Crystal record: KYCo2O6 (P4/mmm)

This crystal was derived from KLaCo2O6 (P4/m; itself made from SrCoO3 by substitution) by replacing La by Y.

How was it computed?
VASP relaxed the cell in PBEsol, with PBE PAW potentials (O, K_sv, Co, Y_sv), a 520 eV cutoff, Gaussian smearing of 0.1 eV. A copy was also relaxed with the machine-learned potential MACE-MPA-0.

Computing times, on virtual CPUs of a shared server
Method | k-points | One run
PBEsol (VASP) | 6×6×9 | 2.4 min on 6 CPUs
MACE-MPA-0 | n/a | under 1 s on 1 CPU
One run is the wall time to compute the 10-atom cell from scratch, at fixed geometry with those k-points, plus any analysis of its bands, orbitals and charges, which differs between methods.

A machine-learned potential finds that this structure, once disturbed, distorts and gains at least 37 meV per atom. The density of states is a broadened average over interpolated bands, and can be 20% or more from the value at the Fermi level itself. PBEsol often misses the gap of magnetic compounds like this one. Bulk KYCo2O6 was computed with parallel spins. At its relaxed geometry under PBEsol, one antiparallel start ends about 135 meV per magnetic atom higher, and no other order was tried.

Where are the atoms?
The crystal is tetragonal (P4/mmm). Its primitive cell in POSCAR format:
KYCo2O6
1.0
5.3996 0 0
0 5.3996 0
0 0 3.5679
O K Co Y
6 1 2 1
Direct
0.2208 0.7792 0
0.7792 0.2208 0
0.2208 0.2208 0
0.7792 0.7792 0
0 0.5 0.5
0.5 0 0.5
0.5 0.5 0.5
0.5 0 0
0 0.5 0
0 0 0.5

What is known of its stability?
At 0 K, MACE-MPA-0 finds it unstable, with imaginary vibration at the zone centre (down to 97i cm⁻¹).

What does the calculation predict?
Property | PBEsol | MACE-MPA-0
Formation energy (eV/atom) | −1.679 | n/a
Spin moment per atom (μB) | 0.37 | n/a
Volume per atom (Å³) | 10.40 | 11.04
Bulk modulus (GPa) | n/a | 142
Density of states at E_F (states/eV per atom) | 0.68 | n/a

It has no band gap in PBEsol, and the states at the Fermi level are mainly Co d and O p.